Relaxed structures: BiAlAsSb

In BiAlAsSb, every Al atom was replaced by Ga or In. Each began in the structure of BiAlAsSb, and the atoms and the lattice relaxed within its symmetry.

BiInAsSb (R3m), held on the lattice of BiAlAsSb, relaxed in PBEsol:
{"group": "R3m", "cell": {"a": 4.075, "c": 20.659}, "sites": [["As", "3a", 0, 0, 0.997], ["Bi", "3a", 0, 0, 0.7453], ["In", "3a", 0, 0, 0.5039], ["Sb", "3a", 0, 0, 0.2538]]}
